Relaxed structures: Zr6CN5

Films of Zr6CN5 with (100) faces were cut to different thicknesses. Each has the bulk's composition, and bare surfaces. Indices refer to the conventional cell of the ordered crystal (C2/m). On the cubic axes of the simpler crystal in which C and N aren't told apart, (100) is of the type {110}. The in-plane lattice was held at the bulk's, and all atoms relaxed.

The (100) surface of Zr6CN5 (C2/m), 4.8 Å film, relaxed in LDA (VASP):
12
Lattice="9.09 0 0 0 3.2214 0 0 0 16.257" pbc="T T F"
Zr 2.277 1.611 6.62
N 4.567 1.611 6.596
N 9.075 1.611 6.598
Zr 6.826 1.611 6.652
Zr 0.003 0 8.131
C 2.278 0 8.128
Zr 4.553 0 8.126
N 6.823 0 8.128
Zr 2.279 1.611 9.637
Zr 6.82 1.611 9.605
N 4.571 1.611 9.659
N 9.079 1.611 9.66

The (100) surface of Zr6CN5 (C2/m), 9.7 Å film, relaxed in LDA (VASP):
24
Lattice="9.09 0 0 0 3.2214 0 0 0 21.0874" pbc="T T F"
Zr 2.283 1.611 6.605
N 4.576 1.611 6.609
N 9.079 1.611 6.619
Zr 6.822 1.611 6.683
Zr 0.015 0 8.058
C 2.28 0 8.07
Zr 4.547 0 8.059
N 6.826 0 8.11
Zr 2.288 1.611 9.715
N 4.562 1.611 9.731
Zr 6.818 1.611 9.721
N 0 1.611 9.76
N 6.833 0 11.328
Zr 0.016 0 11.367
N 2.272 0 11.356
Zr 4.546 0 11.373
N 0.008 1.611 12.977
Zr 2.287 1.611 13.028
C 4.553 1.611 13.017
Zr 6.818 1.611 13.029
Zr 0.012 0 14.404
N 2.258 0 14.479
Zr 4.551 0 14.482
N 6.845 0 14.468

The (100) surface of Zr6CN5 (C2/m), 14.5 Å film, relaxed in LDA (VASP):
36
Lattice="9.09 0 0 0 3.2214 0 0 0 25.9178" pbc="T T F"
Zr 2.273 1.611 6.617
N 4.577 1.611 6.623
N 9.081 1.611 6.634
Zr 6.835 1.611 6.69
Zr 0.015 0 8.074
C 2.282 0 8.07
Zr 4.549 0 8.05
N 6.827 0 8.103
Zr 2.284 1.611 9.73
N 4.564 1.611 9.732
Zr 6.827 1.611 9.728
N 0.005 1.611 9.771
N 6.836 0 11.342
Zr 0.015 0 11.373
N 2.274 0 11.372
Zr 4.552 0 11.36
N 0.011 1.611 12.959
Zr 2.299 1.611 12.959
C 4.556 1.611 12.959
Zr 6.813 1.611 12.959
Zr 0.007 0 14.545
N 6.837 0 14.546
N 2.276 0 14.576
Zr 4.56 0 14.558
N 0.017 1.611 16.147
Zr 2.285 1.611 16.19
N 4.548 1.611 16.186
Zr 6.827 1.611 16.187
Zr 0.007 0 17.844
N 2.285 0 17.814
C 6.83 0 17.848
Zr 4.563 0 17.867
Zr 2.277 1.611 19.227
N 0.03 1.611 19.284
N 4.535 1.611 19.295
Zr 6.838 1.611 19.301
